Relaxed structures: V5Mo

In V5Mo, every V atom was replaced by Mn or Ta. Each began in the structure of V5Mo, and the atoms and the lattice relaxed within its symmetry.

V5Mo (C2/m), relaxed in HSE06 (our DFT code) (doubtful: it relaxed to a cell whose proportions differ from the given one's by over 8%):
{"group": "C2/m", "cell": {"a": 9.102, "b": 4.026, "c": 5.425, "beta": 125.74}, "sites": [["Mo", "2c", 0, 0, 0.5], ["V", "2a", 0, 0, 0], ["V", "4i", 0.1629, 0.5, 0.5044], ["V", "4i", 0.1705, 0.5, 0.0155]]}

V5Mo (C2/m), relaxed in HISS (our DFT code) (doubtful: it relaxed to a cell whose proportions differ from the given one's by over 8%):
{"group": "C2/m", "cell": {"a": 9.104, "b": 3.967, "c": 5.447, "beta": 125.47}, "sites": [["Mo", "2c", 0, 0, 0.5], ["V", "2a", 0, 0, 0], ["V", "4i", 0.1633, 0.5, 0.5044], ["V", "4i", 0.1709, 0.5, 0.0155]]}

V5Mo (C2/m), relaxed in WC (SIESTA):
{"group": "C2/m", "cell": {"a": 8.98, "b": 4.253, "c": 5.184, "beta": 125.06}, "sites": [["Mo", "2c", 0, 0, 0.5], ["V", "2a", 0, 0, 0], ["V", "4i", 0.1643, 0.5, 0.8275], ["V", "4i", 0.1696, 0.5, 0.3275]]}

Mn5Mo (C2/m), spin-polarized, relaxed in PBEsol (our DFT code):
{"group": "C2/m", "cell": {"a": 8.465, "b": 3.993, "c": 4.901, "beta": 123.97}, "sites": [["Mn", "2a", 0, 0, 0], ["Mn", "4i", 0.1615, 0.5, 0.3125], ["Mn", "4i", 0.1706, 0.5, 0.8299], ["Mo", "2c", 0, 0, 0.5]]}

Mn5Mo (C2/m), spin-polarized, relaxed in r2SCAN+rVV10 (our DFT code) (doubtful):
{"group": "C2/m", "cell": {"a": 9.155, "b": 4.254, "c": 5.346, "beta": 123.79}, "sites": [["Mn", "2a", 0, 0, 0], ["Mn", "4i", 0.1572, 0.5, 0.8141], ["Mn", "4i", 0.178, 0.5, 0.3321], ["Mo", "2c", 0, 0, 0.5]]}

Ta5Mo (C2/m), relaxed in PBEsol (our DFT code):
{"group": "C2/m", "cell": {"a": 9.767, "b": 4.595, "c": 5.629, "beta": 125.09}, "sites": [["Mo", "2c", 0, 0, 0.5], ["Ta", "2a", 0, 0, 0], ["Ta", "4i", 0.1596, 0.5, 0.8188], ["Ta", "4i", 0.174, 0.5, 0.331]]}

Ta5Mo (C2/m), relaxed in r2SCAN+rVV10 (our DFT code):
{"group": "C2/m", "cell": {"a": 9.806, "b": 4.613, "c": 5.655, "beta": 125.07}, "sites": [["Mo", "2c", 0, 0, 0.5], ["Ta", "2a", 0, 0, 0], ["Ta", "4i", 0.1589, 0.5, 0.8169], ["Ta", "4i", 0.1749, 0.5, 0.3302]]}

Ta5Mo (C2/m), relaxed in HSE06 (our DFT code):
{"group": "C2/m", "cell": {"a": 9.844, "b": 4.618, "c": 5.687, "beta": 125.08}, "sites": [["Mo", "2c", 0, 0, 0.5], ["Ta", "2a", 0, 0, 0], ["Ta", "4i", 0.1574, 0.5, 0.8123], ["Ta", "4i", 0.177, 0.5, 0.3288]]}

Ta5Mo (C2/m), relaxed in HISS (our DFT code):
{"group": "C2/m", "cell": {"a": 9.831, "b": 4.611, "c": 5.704, "beta": 125.04}, "sites": [["Mo", "2c", 0, 0, 0.5], ["Ta", "2a", 0, 0, 0], ["Ta", "4i", 0.1566, 0.5, 0.8098], ["Ta", "4i", 0.1788, 0.5, 0.3283]]}

Ta5Mo (C2/m), relaxed in WC (SIESTA):
{"group": "C2/m", "cell": {"a": 9.788, "b": 4.605, "c": 5.638, "beta": 125.08}, "sites": [["Mo", "2c", 0, 0, 0.5], ["Ta", "2a", 0, 0, 0], ["Ta", "4i", 0.1597, 0.5, 0.8191], ["Ta", "4i", 0.1738, 0.5, 0.3308]]}

Ta5Mo (C2/m), held on the lattice of V5Mo, relaxed in r2SCAN (our DFT code):
{"group": "C2/m", "cell": {"a": 9.022, "b": 4.254, "c": 5.215, "beta": 125.19}, "sites": [["Mo", "2c", 0, 0, 0.5], ["Ta", "2a", 0, 0, 0], ["Ta", "4i", 0.1617, 0.5, 0.8257], ["Ta", "4i", 0.1718, 0.5, 0.3339]]}

Ta5Mo (C2/m), held on the lattice of V5Mo, relaxed in PBEsol (our DFT code):
{"group": "C2/m", "cell": {"a": 8.942, "b": 4.232, "c": 5.165, "beta": 125.1}, "sites": [["Mo", "2c", 0, 0, 0.5], ["Ta", "2a", 0, 0, 0], ["Ta", "4i", 0.1625, 0.5, 0.8273], ["Ta", "4i", 0.171, 0.5, 0.3345]]}

Ta5Mo (C2/m), held on the lattice of V5Mo, relaxed in r2SCAN+rVV10 (our DFT code):
{"group": "C2/m", "cell": {"a": 8.998, "b": 4.244, "c": 5.203, "beta": 125.2}, "sites": [["Mo", "2c", 0, 0, 0.5], ["Ta", "2a", 0, 0, 0], ["Ta", "4i", 0.1618, 0.5, 0.826], ["Ta", "4i", 0.1716, 0.5, 0.334]]}

Ta5Mo (C2/m), held on the lattice of V5Mo, relaxed in HISS (our DFT code) (doubtful: it relaxed to a cell whose proportions differ from the given one's by over 8%):
{"group": "C2/m", "cell": {"a": 9.105, "b": 3.967, "c": 5.45, "beta": 125.52}, "sites": [["Mo", "2c", 0, 0, 0.5], ["Ta", "2a", 0, 0, 0], ["Ta", "4i", 0.1587, 0.5, 0.4963], ["Ta", "4i", 0.1727, 0.5, 0.0123]]}
